Relaxed structures: PuCo2

In PuCo2, every Pu atom was replaced by Y, Zr or Ta. Each began in the structure of PuCo2, and the atoms and the lattice relaxed within its symmetry.

PuCo2 (Fd-3m), spin-polarized, relaxed in optPBE-vdW (VASP) (doubtful):
{"group": "Fd-3m", "origin": 2, "cell": {"a": 6.833}, "sites": [["Co", "16c", 0, 0, 0], ["Pu", "8b", 0.125, 0.125, 0.625]]}

ZrCo2 (Fd-3m), relaxed in optPBE-vdW (VASP):
{"group": "Fd-3m", "origin": 2, "cell": {"a": 6.902}, "sites": [["Co", "16c", 0, 0, 0], ["Zr", "8b", 0.125, 0.125, 0.625]]}

TaCo2 (Fd-3m), spin-polarized, relaxed in optPBE-vdW (VASP):
{"group": "Fd-3m", "origin": 2, "cell": {"a": 6.732}, "sites": [["Co", "16c", 0, 0, 0], ["Ta", "8b", 0.125, 0.125, 0.625]]}

TaCo2 (Fd-3m), spin-polarized, relaxed in rVV10 (our DFT code):
{"group": "Fd-3m", "origin": 2, "cell": {"a": 6.76}, "sites": [["Co", "16c", 0, 0, 0], ["Ta", "8b", 0.125, 0.125, 0.625]]}

TaCo2 (Fd-3m), held on the lattice of PuCo2, spin-polarized, relaxed in PBEsol (our DFT code):
{"group": "Fd-3m", "origin": 2, "cell": {"a": 6.92}, "sites": [["Co", "16c", 0, 0, 0], ["Ta", "8b", 0.125, 0.125, 0.625]]}

TaCo2 (Fd-3m), held on the lattice of PuCo2, spin-polarized, relaxed in optPBE-vdW (VASP):
{"group": "Fd-3m", "origin": 2, "cell": {"a": 6.833}, "sites": [["Co", "16c", 0, 0, 0], ["Ta", "8b", 0.125, 0.125, 0.625]]}

TaCo2 (Fd-3m), held on the lattice of PuCo2, spin-polarized, relaxed in r2SCAN (VASP) (doubtful):
{"group": "Fd-3m", "origin": 2, "cell": {"a": 7.048}, "sites": [["Co", "16c", 0, 0, 0], ["Ta", "8b", 0.125, 0.125, 0.625]]}
